Crystal record: Ba2SrZr3O9 (Cmmm)

Ba2SrZr3O9 was built from Ba2SrTi3O9 (Amm2; itself made from BaTiO3 by substitution) by replacing Ti by Zr.

The geometry is from PBEsol (VASP, 520 eV cutoff) under symmetry constraints. Single-point runs followed with r2SCAN (Quantum ESPRESSO). Values from the machine-learned potential MACE-MPA-0 follow a separate relaxation.

Computing times, on virtual CPUs of a shared server
Method | k-points | One run
PBEsol (VASP) | 7×5×5 | not given
r2SCAN (Quantum ESPRESSO) | 7×5×5 | 6.9 min on 16 CPUs
MACE-MPA-0 | n/a | under 1 s on 1 CPU
One run is the wall time to compute the 15-atom cell from scratch, at fixed geometry with those k-points, plus any analysis of its bands, orbitals and charges, which differs between methods.

The crystal is orthorhombic (Cmmm). Its primitive cell in extended XYZ format, in Å:
15
Lattice="-4.1713 0 0 0 2.9516 -8.8438 0 -2.9516 -8.8438" pbc="T T T"
O -2.086 -1.476 -4.446
O -2.086 1.476 -4.446
O 0 0 -14.824
O -2.086 -1.491 -10.319
O -2.086 1.491 -10.319
O 0 0 -2.91
O -2.086 1.491 -7.416
O -2.086 -1.491 -7.416
O 0 0 -8.868
Zr -2.086 0 -14.783
Zr -2.086 0 -2.952
Zr -2.086 0 -8.867
Sr 0 0 -0.024
Ba 0 0 -5.93
Ba 0 0 -11.805

Zr has 6 O at 2.08 to 2.10 Å.

At 0 K, MACE-MPA-0 finds it unstable, with imaginary vibration at the zone centre (down to 66i cm⁻¹).

Property | Method and value
Band gap (eV) | PBEsol gives 3.15, r2SCAN gives 3.84
Formation energy (eV/atom) | PBEsol gives −3.384, MACE-MPA-0 gives −3.370
Volume per atom (Å³) | PBEsol gives 14.52, MACE-MPA-0 gives 15.20
Harmonic-mean electron mass (m_e) | PBEsol gives 0.479

In PBEsol the gap is indirect; the valence edge is mainly O p; the conduction edge is mainly Zr d.